Crystal record: Mo4Co4SiGe3 (P-43m)

This crystal was built from VCoSi (F-43m; itself made from CoSi2 by substitution) by replacing 75% of the Si by Ge in an ordered pattern, then replacing V by Mo.

We optimised the atoms and lattice with plane-wave PBEsol in VASP, keeping the symmetry. We then ran r2SCAN (VASP) on the result. For comparison we relaxed it with the machine-learned potential PET-OMat-S.

Computing times, on virtual CPUs of a shared Intel Xeon server
Method | k-points | One run
PBEsol (VASP) | 6×6×6 | 3.9 min on 2 CPUs
r2SCAN (VASP) | 6×6×6 | 7.2 min on 4 CPUs
PET-OMat-S | n/a | under 1 s on 1 CPU
One run is the wall time to compute the 12-atom cell from scratch, at fixed geometry with those k-points, plus any analysis of its bands, orbitals and charges, which differs between methods.

The spins were started parallel, and another order may lie lower.

The crystal is cubic (P-43m). Its primitive cell in JSON:
{"lattice_angstrom": [[5.552, 0.0, 0.0], [0.0, 5.552, 0.0], [0.0, 0.0, 5.552]], "species": ["Ge", "Ge", "Ge", "Si", "Mo", "Mo", "Mo", "Mo", "Co", "Co", "Co", "Co"], "fractional": [[0.75, 0.75, 0.75], [0.25, 0.75, 0.25], [0.75, 0.25, 0.25], [0.25, 0.25, 0.75], [0.25, 0.25, 0.25], [0.75, 0.25, 0.75], [0.25, 0.75, 0.75], [0.75, 0.75, 0.25], [0.0047, 0.0047, 0.9953], [0.4953, 0.0047, 0.5047], [0.0047, 0.4953, 0.5047], [0.4953, 0.4953, 0.9953]]}

At 0 K, PET-OMat-S finds no imaginary vibration at the zone centre.

Formation energy (eV/atom): PBEsol gives −0.132, PET-OMat-S gives −0.088
Spin moment per atom (μB): PBEsol gives 0.24, r2SCAN gives 0.33
Volume per atom (Å³): PBEsol gives 14.26, PET-OMat-S gives 14.82
Bulk modulus (GPa): PET-OMat-S gives 175

It has no band gap in PBEsol, and the states at the Fermi level are mainly Mo d and Co d.